Relaxed structures: Co4NiCu

In Co4NiCu, one Cu atom in 6 was replaced by Mn, Zn or Pd. All runs used one cell of 36 atoms, in which the atoms and the lattice relaxed.

Mn substituting for Cu in Co4NiCu (P-6), 1 in 6, spin-polarized, relaxed in PBEsol:
{"group": "P-6", "cell": {"a": 7.387, "c": 8.044}, "sites": [["Co", "3j", 0.3343, 0.0022, 0], ["Co", "3k", 0.3332, 0.0001, 0.5], ["Co", "6l", 0.2215, 0.7772, 0.2496], ["Co", "6l", 0.224, 0.1117, 0.2494], ["Co", "6l", 0.5554, 0.1107, 0.2507], ["Cu", "1a", 0, 0, 0], ["Cu", "1b", 0, 0, 0.5], ["Cu", "1c", "1/3", "2/3", 0], ["Cu", "1d", "1/3", "2/3", 0.5], ["Cu", "1f", "2/3", "1/3", 0.5], ["Mn", "1e", "2/3", "1/3", 0], ["Ni", "3j", 0.0004, 0.6665, 0], ["Ni", "3k", 0.0006, 0.6685, 0.5]]}

Zn substituting for Cu in Co4NiCu (P-6), 1 in 6, spin-polarized, relaxed in PBEsol:
{"group": "P-6", "cell": {"a": 7.381, "c": 8.055}, "sites": [["Co", "3j", 0.0014, 0.6685, 0], ["Co", "3k", 0.0003, 0.667, 0.5], ["Co", "6l", 0.2215, 0.444, 0.25], ["Co", "6l", 0.223, 0.1117, 0.2499], ["Co", "6l", 0.5545, 0.4446, 0.2518], ["Cu", "1a", 0, 0, 0], ["Cu", "1b", 0, 0, 0.5], ["Cu", "1c", "1/3", "2/3", 0], ["Cu", "1d", "1/3", "2/3", 0.5], ["Cu", "1f", "2/3", "1/3", 0.5], ["Ni", "3j", 0.001, 0.3335, 0], ["Ni", "3k", 0.0003, 0.3329, 0.5], ["Zn", "1e", "2/3", "1/3", 0]]}

Pd substituting for Cu in Co4NiCu (P-6), 1 in 6, spin-polarized, relaxed in PBEsol:
{"group": "P-6", "cell": {"a": 7.406, "c": 8.065}, "sites": [["Co", "3j", 0.0034, 0.3339, 0], ["Co", "3k", 0.3328, 0.0001, 0.5], ["Co", "6l", 0.2221, 0.4442, 0.2505], ["Co", "6l", 0.2229, 0.1116, 0.2498], ["Co", "6l", 0.5525, 0.4466, 0.2531], ["Cu", "1a", 0, 0, 0], ["Cu", "1b", 0, 0, 0.5], ["Cu", "1c", "1/3", "2/3", 0], ["Cu", "1d", "1/3", "2/3", 0.5], ["Cu", "1f", "2/3", "1/3", 0.5], ["Ni", "3j", 0.004, 0.6702, 0], ["Ni", "3k", 0.0007, 0.6683, 0.5], ["Pd", "1e", "2/3", "1/3", 0]]}
